Tetragonal Nb3Cu2 from first principles

This crystal was derived from V3Cu2 (I4/mmm) by replacing V by Nb.

Structure relaxed by r2SCAN in our DFT code. Relaxed separately: PBEsol (our DFT code).

Computing times, on virtual CPUs of a shared AMD EPYC server
Method | k-points | One run
r2SCAN (our DFT code) | 12×12×12 | 66 s on 1 CPU
PBEsol (our DFT code) | 12×12×12 | 43 s on 1 CPU
LAK (VASP) | 12×12×12 | not given
HSE06 (our DFT code) | 10×10×10 | 49 s on 8 CPUs
HSEsol (our DFT code) | 10×10×10 | 37 s on 8 CPUs
One run is the wall time to compute the 5-atom cell from scratch, at fixed geometry with those k-points, plus any analysis of its bands, orbitals and charges, which differs between methods.

The plasma energy is the unscreened one, from the bands' slopes on the Fermi surface, which was sampled on a fine grid of its own, and not on the k-mesh. It is not the plasmon's energy, which is shifted by transitions between bands. Among metals that have been measured, Drude fits to optical data mostly come within 10% of such values for simple and noble metals. They are up to about 40% lower for transition metals and their compounds, and lower still for strongly correlated ones. The mean over directions is a root mean square. The resistivity is only the part that phonons cause in a perfect, ordered crystal, by the Boltzmann equation with harmonic phonons and no thermal expansion. In tests, half of 74 compounds measured 1.1 to 2 times r2SCAN's value, or 1.2 to 2.1 times PBEsol's, in part from their defects. A quarter measured more, carbides often several times as much, and a few about a third less than was computed. The mean over directions is the inverse of the mean conductivity, and is near a polycrystal's value.

The crystal is tetragonal, I4/mmm (No. 139), with a = 3.285 Å, c = 14.495 Å. Its sites are Nb 2a (0, 0, 0), 4e (0, 0, 0.3925); Cu 4e (0, 0, 0.2080).

At 0 K, r2SCAN finds no imaginary vibration in a supercell of 320 atoms. In r2SCAN it is unstable against its elements.

Formation energy (eV/atom): r2SCAN gives 0.032, PBEsol gives 0.033
Volume per atom (Å³): r2SCAN gives 15.64, PBEsol gives 15.30
Resistivity from phonons at 300 K (mean over directions), in μΩ cm: r2SCAN gives 21.3, PBEsol gives 19.1
Drude plasma energy (mean over directions), in eV: r2SCAN gives 4.97, PBEsol gives 5.09

It has no band gap in r2SCAN, and the states at the Fermi level are mainly Nb d. It has none in HSE06 or HSEsol either.